Relaxed structures: Al3PAs2

Biaxial strain was applied to Al3PAs2 in the (10-10) plane. Positive strain is tensile. Indices refer to the conventional cell of the ordered crystal (P3m1). On the cubic axes of the simpler crystal in which P and As aren't told apart, (10-10) is of the type {211}. The atoms and the rest of the lattice relaxed, so that the only stress is the imposed one.

Al3PAs2 (P3m1), relaxed in PBEsol (GPAW):
{"group": "P3m1", "cell": {"a": 3.97, "c": 9.725}, "sites": [["Al", "1a", 0, 0, 0.0066], ["Al", "1b", "1/3", "2/3", 0.6667], ["Al", "1c", "2/3", "1/3", 0.3268], ["As", "1b", "1/3", "2/3", 0.9194], ["As", "1c", "2/3", "1/3", 0.5797], ["P", "1a", 0, 0, 0.2507]]}

Al3PAs2 (P3m1), -2% biaxial strain in the (10-10) plane, relaxed in PBEsol (GPAW):
{"group": "Cm", "cell": {"a": 6.975, "b": 3.89, "c": 9.531, "beta": 90.65}, "sites": [["Al", "2a", 0.0013, 0, 0.9942], ["Al", "2a", 0.1679, 0.5, 0.6743], ["Al", "2a", 0.3349, 0, 0.3343], ["As", "2a", 0.1654, 0.5, 0.4194], ["As", "2a", 0.3318, 0, 0.0797], ["P", "2a", 0.4987, 0.5, 0.7481]]}

Al3PAs2 (P3m1), -1% biaxial strain in the (10-10) plane, relaxed in PBEsol (GPAW):
{"group": "Cm", "cell": {"a": 6.924, "b": 3.93, "c": 9.628, "beta": 90.32}, "sites": [["Al", "2a", 0.0007, 0, 0.9938], ["Al", "2a", 0.1672, 0.5, 0.6737], ["Al", "2a", 0.3341, 0, 0.3337], ["As", "2a", 0.166, 0.5, 0.4199], ["As", "2a", 0.3326, 0, 0.0802], ["P", "2a", 0.4994, 0.5, 0.7487]]}

Al3PAs2 (P3m1), +1% biaxial strain in the (10-10) plane, relaxed in PBEsol (GPAW):
{"group": "Cm", "cell": {"a": 6.829, "b": 4.009, "c": 9.823, "beta": 90.32}, "sites": [["Al", "2a", 0.0007, 0, 0.993], ["Al", "2a", 0.1674, 0.5, 0.3329], ["Al", "2a", 0.3339, 0, 0.6728], ["As", "2a", 0.166, 0.5, 0.081], ["As", "2a", 0.3327, 0, 0.4206], ["P", "2a", 0.4994, 0.5, 0.7498]]}

Al3PAs2 (P3m1), +2% biaxial strain in the (10-10) plane, relaxed in PBEsol (GPAW):
{"group": "Cm", "cell": {"a": 6.784, "b": 4.049, "c": 9.92, "beta": 90.64}, "sites": [["Al", "2a", 0.0013, 0, 0.9927], ["Al", "2a", 0.1681, 0.5, 0.3325], ["Al", "2a", 0.3344, 0, 0.6724], ["As", "2a", 0.1653, 0.5, 0.0813], ["As", "2a", 0.3321, 0, 0.4209], ["P", "2a", 0.4988, 0.5, 0.7502]]}

Al3PAs2 (P3m1), +2% biaxial strain in the (10-10) plane, other dimensions held, relaxed in PBEsol (GPAW):
{"group": "Cm", "cell": {"a": 6.875, "b": 4.049, "c": 9.92, "beta": 90.0}, "sites": [["Al", "2a", 0.0008, 0, 0.007], ["Al", "2a", 0.1677, 0.5, 0.6672], ["Al", "2a", 0.3342, 0, 0.3273], ["As", "2a", 0.1655, 0.5, 0.9191], ["As", "2a", 0.3324, 0, 0.5795], ["P", "2a", 0.4993, 0.5, 0.25]]}
